Relaxed structures: Hf4Te3SeH4I4

In Hf4Te3SeH4I4, every Hf atom was replaced by Ti, Zr or Sn. Each began in the structure of Hf4Te3SeH4I4, and the atoms and the lattice relaxed within its symmetry.

Hf4Te3SeH4I4 (R3m), relaxed in r2SCAN+rVV10:
{"group": "R3m", "cell": {"a": 7.445, "c": 22.253}, "sites": [["H", "3a", 0, 0, 0.3349], ["H", "9b", 0.168, 0.3361, 0.6698], ["Hf", "3a", 0, 0, 0.9992], ["Hf", "9b", 0.1685, 0.3371, 0.3318], ["I", "3a", 0, 0, 0.7598], ["I", "9b", 0.1675, 0.3351, 0.0922], ["Se", "3a", 0, 0, 0.5911], ["Te", "9b", 0.0003, 0.5002, 0.5798]]}

Ti4Te3SeH4I4 (R3m), relaxed in rVV10:
{"group": "R3m", "cell": {"a": 7.252, "c": 22.021}, "sites": [["H", "3a", 0, 0, 0.3331], ["H", "9b", 0.1683, 0.3366, 0.6683], ["I", "3a", 0, 0, 0.7593], ["I", "9b", 0.1676, 0.3352, 0.0914], ["Se", "3a", 0, 0, 0.5915], ["Te", "9b", 0.1667, 0.3333, 0.9143], ["Ti", "3a", 0, 0, 0.0006], ["Ti", "9b", 0.1694, 0.3388, 0.3332]]}

Zr4Te3SeH4I4 (R3m), relaxed in rVV10:
{"group": "R3m", "cell": {"a": 7.572, "c": 22.312}, "sites": [["H", "3a", 0, 0, 0.3343], ["H", "9b", 0.1681, 0.3363, 0.6694], ["I", "3a", 0, 0, 0.7617], ["I", "9b", 0.1678, 0.3356, 0.0943], ["Se", "3a", 0, 0, 0.5889], ["Te", "9b", 0.0003, 0.5002, 0.5778], ["Zr", "3a", 0, 0, 0.9998], ["Zr", "9b", 0.1685, 0.337, 0.3322]]}

Sn4Te3SeH4I4 (R3m), unstable to distortion according to a learned potential, relaxed in rVV10:
{"group": "R3m", "cell": {"a": 7.851, "c": 24.597}, "sites": [["H", "3a", 0, 0, 0.7134], ["H", "9b", 0.0953, 0.5476, 0.6547], ["I", "3a", 0, 0, 0.2547], ["I", "9b", 0.0166, 0.5083, 0.2124], ["Se", "3a", 0, 0, 0.4116], ["Sn", "3a", 0, 0, 0.9527], ["Sn", "9b", 0.1705, 0.341, 0.3437], ["Te", "9b", 0.2107, 0.4214, 0.7764]]}

Ti4Te3SeH4I4 (R3m), held on the lattice of Hf4Te3SeH4I4, relaxed in r2SCAN+rVV10:
{"group": "R3m", "cell": {"a": 7.445, "c": 22.251}, "sites": [["H", "3a", 0, 0, 0.3327], ["H", "9b", 0.0013, 0.5006, 0.3347], ["I", "3a", 0, 0, 0.757], ["I", "9b", 0.1674, 0.3348, 0.0875], ["Se", "3a", 0, 0, 0.595], ["Te", "9b", 0.1667, 0.3334, 0.9184], ["Ti", "3a", 0, 0, 0], ["Ti", "9b", 0.1712, 0.3424, 0.3332]]}

Ti4Te3SeH4I4 (R3m), held on the lattice of Hf4Te3SeH4I4, relaxed in rVV10:
{"group": "R3m", "cell": {"a": 7.535, "c": 22.289}, "sites": [["H", "3a", 0, 0, 0.6674], ["H", "9b", 0.0002, 0.5001, 0.6654], ["I", "3a", 0, 0, 0.2419], ["I", "9b", 0.0017, 0.5009, 0.2443], ["Se", "3a", 0, 0, 0.4062], ["Te", "9b", 0, 0.5, 0.4164], ["Ti", "3a", 0, 0, 0.9998], ["Ti", "9b", 0.0082, 0.5041, 0.0002]]}
